Computed properties of Hf2NbC2 (R-3m)

Hf2NbC2 was built from Hf2ZrC2 (R-3m) by replacing Zr by Nb.

How was it computed?
The geometry is from PBEsol (our DFT code, 420 eV cutoff) under symmetry constraints. Values from the hybrid HSE06 (our DFT code) follow a separate relaxation.

Computing times, on virtual CPUs of a shared AMD EPYC server
Method | k-points | One run
PBEsol (our DFT code) | 12×12×12 | 38 s on 1 CPU
r2SCAN (our DFT code) | 12×12×12 | 61 s on 1 CPU
r2SCAN-L (VASP) | 12×12×12 | not given
HSEsol (our DFT code) | 10×10×10 | 28 s on 8 CPUs
HSE06 (our DFT code) | 10×10×10 | 32 s on 8 CPUs
RPA@r2SCAN (VASP) | n/a | not given
PBEsol+DMFT (w2dynamics) | 14×14×14 | not given
One run is the wall time to compute the 5-atom cell from scratch, at fixed geometry with those k-points, plus any analysis of its bands, orbitals and charges, which differs between methods. The RPA's time for a cell covers about twenty starts of its program, on the primitive cell and several k-meshes, which count as one run. DMFT's k-points and times are for primitive cells, which can have fewer atoms, and one run covers its bands and all the iterations of its loop.

The formation energy's elemental references include diamond-cubic C. The plasma energy is the unscreened one, from the bands' slopes on the Fermi surface, which was sampled on a fine grid of its own, and not on the k-mesh. It is not the plasmon's energy, which is shifted by transitions between bands. Among metals that have been measured, Drude fits to optical data mostly come within 10% of such values for simple and noble metals. They are up to about 40% lower for transition metals and their compounds, and lower still for strongly correlated ones. The mean over directions is a root mean square. Spin-orbit coupling can matter with Hf: in tests on metals with 5d elements, it lowered the plasma energy by 5% typically and 17% at most. The product ρλ of resistivity and mean free path follows from the Fermi surface alone, which was sampled on a fine grid of its own, and not on the k-mesh. It assumes one mean free path λ for all electrons, and gives neither ρ nor λ by itself. The smaller it is, the less resistivity a thin film's or wire's surfaces add. As a guide to real films it is rough: among metals that have been measured, fits to resistivity against thickness match it for some, and are larger for most, at times tenfold. The mean over directions is a harmonic one. Spin-orbit coupling can matter with Hf: in tests on W and Pt, it raised ρλ by 10 to 25%. HSE06 tends to make a metal's bands too wide and its moments too large, so a GGA is often nearer to measurement.

What does the calculation predict?
Property | PBEsol | HSE06
Formation energy (eV/atom) | −0.749 | −0.796
Volume per atom (Å³) | 13.89 | 14.20
Drude plasma energy (mean over directions), in eV | 3.78 | n/a
Resistivity times mean free path, ρλ (mean over directions), in 10⁻¹⁶ Ω m² | 12.7 | n/a

It has no band gap in PBEsol, and the states at the Fermi level are mainly Hf d and Nb d. It has none in HSEsol or HSE06 either. Dynamical mean-field theory (PBEsol+DMFT in w2dynamics; U = 3 eV and J = 0.48 eV on Nb d) describes the paramagnet at 600 K. Such results depend on U and J. The paramagnet is a Fermi liquid. It has a mass enhancement of 1.0 and no large unscreened d moment.

What is known of its stability?
At 0 K, PBEsol finds an imaginary vibration in a supercell of 625 atoms, which may only come from too few k-points, though HSE06 finds no imaginary vibration at the zone centre. The RPA's numerical error is about 5 meV per atom in a crystal with a clear gap and 15 in one without, or at times three times that, so it doesn't resolve smaller differences. In RPA@r2SCAN (VASP), at the PBEsol geometry and so with some strain energy, this crystal's formation energy from the elements is −0.760 eV/atom.

Where are the atoms?
The crystal is trigonal (R-3m). Its primitive cell in extended XYZ format, in Å:
5
Lattice="3.2201 0 0 -1.61 -2.7887 0 0 1.8591 -7.7332" pbc="T T T"
C 1.61 0.93 -6.437
C 0 -1.859 -1.296
Nb 0 0 0
Hf 1.61 -0.93 -2.5
Hf 0 0 -5.233